Relaxed structures: W5Mo3

Films of W5Mo3 with (10-10) faces were cut to different thicknesses. Each has the bulk's composition, and bare surfaces. Indices refer to the conventional cell of the ordered crystal (R32). On the cubic axes of the simpler crystal in which Mo and W aren't told apart, (10-10) is of the type {211}. The in-plane lattice was held at the bulk's, and all atoms relaxed.

The (10-10) surface of W5Mo3 (R32), 4.1 Å film, relaxed in r2SCAN:
16
Lattice="7.1341 0 0 0 8.7342 0 0 0 16.0854" pbc="T T F"
W 3.429 0.632 6.853
Mo 1.156 4.179 6.89
Mo 1.483 7.33 6.877
W 6 8.598 6.934
W 5.428 2.6 7.159
W 3.626 5.471 7.242
Mo 0.894 1.313 7.426
W 6.522 5.827 7.772
W 2.955 2.907 8.313
Mo 4.461 7.421 8.66
W 0.059 3.263 8.843
W 1.86 6.134 8.926
W 2.433 0.136 9.151
Mo 5.051 1.404 9.208
Mo 4.723 4.555 9.195
W 6.996 8.102 9.232

The (10-10) surface of W5Mo3 (R32), 4.1 Å film, relaxed in PBEsol:
16
Lattice="7.0989 0 0 0 8.6907 0 0 0 16.0854" pbc="T T F"
W 3.415 0.629 6.878
Mo 1.151 4.138 6.913
Mo 1.474 7.314 6.889
W 5.972 8.607 6.883
W 5.406 2.623 7.168
W 3.593 5.416 7.225
Mo 0.896 1.298 7.466
W 6.489 5.819 7.753
W 2.939 2.872 8.332
Mo 4.445 7.392 8.619
W 0.043 3.274 8.86
W 1.857 6.068 8.917
W 2.423 0.083 9.202
Mo 5.023 1.377 9.196
Mo 4.7 4.552 9.173
W 6.965 8.062 9.207

The (10-10) surface of W5Mo3 (R32), 6.1 Å film, relaxed in r2SCAN:
24
Lattice="7.1341 0 0 0 8.7342 0 0 0 18.1346" pbc="T T F"
Mo 1.14 4.181 6.746
W 5.977 8.545 6.781
W 3.574 0.818 7.039
W 5.308 3.051 7.098
W 3.571 5.144 7.07
Mo 1.785 7.419 7.084
Mo 0.776 1.369 7.564
W 6.369 5.698 7.586
Mo 4.474 7.232 8.523
W 2.688 2.871 8.564
Mo 5.276 1.456 9.067
W 0.012 3.621 9.079
W 1.853 5.823 9.067
W 0.012 8.025 9.056
W 2.688 0.041 9.571
Mo 4.474 4.413 9.612
W 6.369 5.948 10.549
Mo 0.776 1.542 10.571
W 5.308 8.595 11.037
W 3.574 2.093 11.096
Mo 1.785 4.227 11.05
W 3.571 6.502 11.065
W 5.977 3.101 11.354
Mo 1.14 7.465 11.389

The (10-10) surface of W5Mo3 (R32), 6.1 Å film, relaxed in PBEsol:
24
Lattice="7.0989 0 0 0 8.6907 0 0 0 18.1346" pbc="T T F"
Mo 1.138 4.175 6.768
W 5.96 8.515 6.799
W 3.547 0.802 7.047
W 5.282 3.038 7.109
W 3.558 5.121 7.075
Mo 1.773 7.399 7.101
Mo 0.779 1.37 7.573
W 6.33 5.693 7.59
Mo 4.445 7.194 8.53
W 2.676 2.852 8.561
Mo 5.256 1.448 9.067
W 0.008 3.605 9.064
W 1.839 5.794 9.067
W 0.008 7.982 9.07
W 2.676 0.045 9.574
Mo 4.445 4.393 9.605
W 6.33 5.895 10.544
Mo 0.779 1.527 10.562
Mo 1.773 4.189 11.034
W 5.282 8.549 11.026
W 3.547 2.095 11.088
W 3.558 6.466 11.06
W 5.96 3.073 11.336
Mo 1.138 7.413 11.366

The (10-10) surface of W5Mo3 (R32), 8.2 Å film, relaxed in r2SCAN:
32
Lattice="7.1341 0 0 0 8.7342 0 0 0 20.1839" pbc="T T F"
Mo 1.132 4.196 6.7
W 6 8.52 6.784
W 3.565 0.81 7.052
W 5.386 2.938 7.089
W 3.585 5.121 7.098
Mo 1.739 7.376 7.063
Mo 0.741 1.36 7.525
W 6.402 5.702 7.56
W 2.617 2.844 8.513
Mo 4.518 7.215 8.53
W 1.819 5.886 9.029
Mo 5.294 1.496 9.1
W 7.125 3.636 9.066
W 0.005 8.033 9.082
W 2.718 0.01 9.561
Mo 4.425 4.359 9.561
Mo 0.858 1.463 10.623
W 6.285 5.813 10.623
W 3.558 2.187 11.118
Mo 1.727 4.327 11.084
W 3.572 6.524 11.101
W 5.386 8.671 11.155
W 6.184 2.979 11.671
Mo 0.951 7.342 11.654
W 2.835 0.12 12.624
Mo 4.308 4.463 12.659
W 0.018 0.701 13.086
W 1.819 2.885 13.095
W 7.132 5.013 13.132
Mo 5.306 7.181 13.121
W 2.433 6.037 13.4
Mo 4.699 1.627 13.484

The (10-10) surface of W5Mo3 (R32), 8.2 Å film, relaxed in PBEsol:
32
Lattice="7.0989 0 0 0 8.6907 0 0 0 20.1839" pbc="T T F"
Mo 1.116 4.173 6.735
W 5.981 8.491 6.8
W 3.548 0.807 7.059
W 5.35 2.95 7.1
W 3.567 5.099 7.103
Mo 1.745 7.376 7.079
Mo 0.746 1.358 7.54
W 6.358 5.686 7.57
W 2.614 2.827 8.525
Mo 4.488 7.177 8.534
W 1.8 5.853 9.04
Mo 5.278 1.482 9.111
W 7.091 3.612 9.077
W 0.003 7.987 9.101
W 2.701 0.01 9.563
Mo 4.406 4.34 9.564
Mo 0.857 1.454 10.62
W 6.25 5.784 10.62
W 3.542 2.182 11.107
Mo 1.728 4.312 11.072
W 3.552 6.498 11.083
W 5.35 8.631 11.144
Mo 0.938 7.308 11.65
W 6.163 2.967 11.659
W 2.808 0.108 12.614
Mo 4.295 4.436 12.644
W 0.018 0.695 13.081
W 1.801 2.844 13.084
W 7.098 4.987 13.125
Mo 5.295 7.109 13.105
Mo 4.665 1.621 13.449
W 2.432 5.993 13.383

The (10-10) surface of W5Mo3 (R32), 10.2 Å film, relaxed in r2SCAN:
40
Lattice="7.1341 0 0 0 8.7342 0 0 0 22.2332" pbc="T T F"
Mo 1.115 4.191 6.696
W 5.998 8.548 6.756
W 3.57 0.816 7.064
W 5.424 2.981 7.072
W 3.577 5.115 7.104
Mo 1.68 7.402 7.062
Mo 0.727 1.38 7.524
W 6.412 5.707 7.552
W 2.621 2.847 8.521
Mo 4.517 7.216 8.502
W 1.823 5.865 9.023
Mo 5.305 1.501 9.065
W 0.001 3.637 9.102
W 0.01 8.031 9.09
Mo 4.422 4.347 9.548
W 2.727 8.725 9.546
Mo 0.921 1.453 10.617
W 6.232 5.818 10.584
W 5.338 0 11.117
W 3.564 2.189 11.131
Mo 1.786 4.367 11.117
W 3.564 6.546 11.102
W 6.232 2.916 11.649
Mo 0.921 7.281 11.616
W 2.727 0.009 12.687
Mo 4.422 4.387 12.685
W 0.01 0.703 13.143
W 0.001 5.097 13.131
W 1.823 2.869 13.21
Mo 5.305 7.233 13.169
Mo 4.517 1.518 13.731
W 2.621 5.887 13.713
W 6.412 3.027 14.681
Mo 0.727 7.355 14.709
W 3.577 3.619 15.129
Mo 1.68 1.332 15.171
W 5.424 5.754 15.161
W 3.57 7.918 15.169
W 5.998 0.186 15.477
Mo 1.115 4.543 15.537

The (10-10) surface of W5Mo3 (R32), 10.2 Å film, relaxed in PBEsol:
40
Lattice="7.0989 0 0 0 8.6907 0 0 0 22.2332" pbc="T T F"
Mo 1.106 4.177 6.731
W 5.984 8.511 6.783
W 3.552 0.807 7.081
W 5.396 2.976 7.086
W 3.562 5.09 7.123
Mo 1.679 7.388 7.081
Mo 0.733 1.383 7.541
W 6.37 5.691 7.569
W 2.616 2.829 8.537
Mo 4.483 7.176 8.517
W 1.807 5.835 9.035
Mo 5.284 1.491 9.076
W 0.002 3.614 9.115
W 0.004 7.987 9.109
Mo 4.401 4.323 9.557
W 2.709 8.681 9.556
Mo 0.915 1.443 10.623
W 6.198 5.785 10.591
W 5.309 0 11.117
W 3.546 2.179 11.131
Mo 1.777 4.345 11.117
W 3.546 6.512 11.102
W 6.198 2.905 11.642
Mo 0.915 7.247 11.611
W 2.709 0.01 12.677
Mo 4.401 4.368 12.676
W 0.004 0.704 13.125
W 0.002 5.076 13.119
W 1.807 2.856 13.199
Mo 5.284 7.2 13.158
Mo 4.483 1.515 13.716
W 2.616 5.862 13.696
W 6.37 3 14.665
Mo 0.733 7.308 14.692
W 3.562 3.6 15.11
W 5.396 5.715 15.147
Mo 1.679 1.303 15.152
W 3.552 7.884 15.152
W 5.984 0.18 15.45
Mo 1.106 4.514 15.502
